Monoclinic InAlGa2TeSe3 from first principles

This crystal was derived from InGa3TeSe3 (Cm; itself made from GaSe by substitution) by replacing 33.3% of the Ga by Al in an ordered pattern.

We optimised the atoms and lattice with plane-wave r2SCAN+D3(BJ) in our DFT code, keeping the symmetry. For comparison we relaxed it with the hybrid HSE06+D3(BJ) (our DFT code) and rVV10 (our DFT code).

Computing times, on virtual CPUs of a shared AMD EPYC server
Method | k-points | One run
r2SCAN+D3(BJ) (our DFT code) | 7×4×7 | 2.3 min on 1 CPU
r2SCAN+D3(BJ) (GPAW) | 7×4×7 | not given
rVV10 (our DFT code) | 7×4×7 | 84 s on 1 CPU
r2SCAN+rVV10 (VASP) | 7×4×7 | not given
rMGGAC (VASP) | 7×4×7 | not given
DD-r2SCANH (our DFT code) | 4×2×4 | 65 s on 2 CPUs
HSE06+D3(BJ) (our DFT code) | 4×3×4 | 67 s on 2 CPUs
One run is the wall time to compute the 8-atom cell from scratch, at fixed geometry with those k-points, plus any analysis of its bands, orbitals and charges, which differs between methods. One run of DD-r2SCANH (our DFT code) leaves out the run for its permittivity. Semilocal runs correct the energies, forces and stresses of HSE06+D3(BJ) (our DFT code) for a coarse k-mesh, and a single run's time leaves them out.

Spin-orbit coupling is left out of the properties listed below, though the crystal holds Te. HSE06+D3(BJ) (our DFT code): In tests on layered crystals, this functional made a layer's own lattice about 1% too small, and put the layers about 3% too close. The HSE06+D3(BJ) k-mesh is coarse, which can put its gap about 0.05 eV off.

Monoclinic, Cm (No. 8), with a = 16.952 Å, b = 3.890 Å, c = 6.743 Å, β = 97.5°
Al 2a (0.9208, 0, 0.971)
Ga 2a (0.4196, 0, 0.478), 2a (0.0702, 0, 0.023)
Se 2a (0.8536, 0, 0.622), 2a (0.3584, 0, 0.118), 2a (0.6399, 0, 0.197)
In 2a (0.5729, 0, 0.521)
Te 2a (0.1627, 0, 0.736)

Property | r2SCAN+D3(BJ) | HSE06+D3(BJ) | rVV10
Band gap (eV) | 1.12 | 1.27 | 0.28
Formation energy (eV/atom) | −0.607 | −0.572 | −0.489
Volume per atom (Å³) | 27.55 | 26.17 | 28.61
Bulk modulus (GPa) | n/a | 33 | 27

In r2SCAN+D3(BJ) the gap is nearly direct. The hybrid DD-r2SCANH in our DFT code disagrees on the band gap, giving 1.78 eV. rMGGAC in the program VASP disagrees on the band gap, giving 1.62 eV. Local-orbital rev-vdW-DF2 in the program CP2K has no result, as it failed a test of convergence.

At 0 K, r2SCAN+D3(BJ) finds no imaginary vibration at the zone centre. Its r2SCAN+D3(BJ) energy of mixing from InGa3TeSe3 and InAl3TeSe3 in the Cm structure is −5 meV/atom.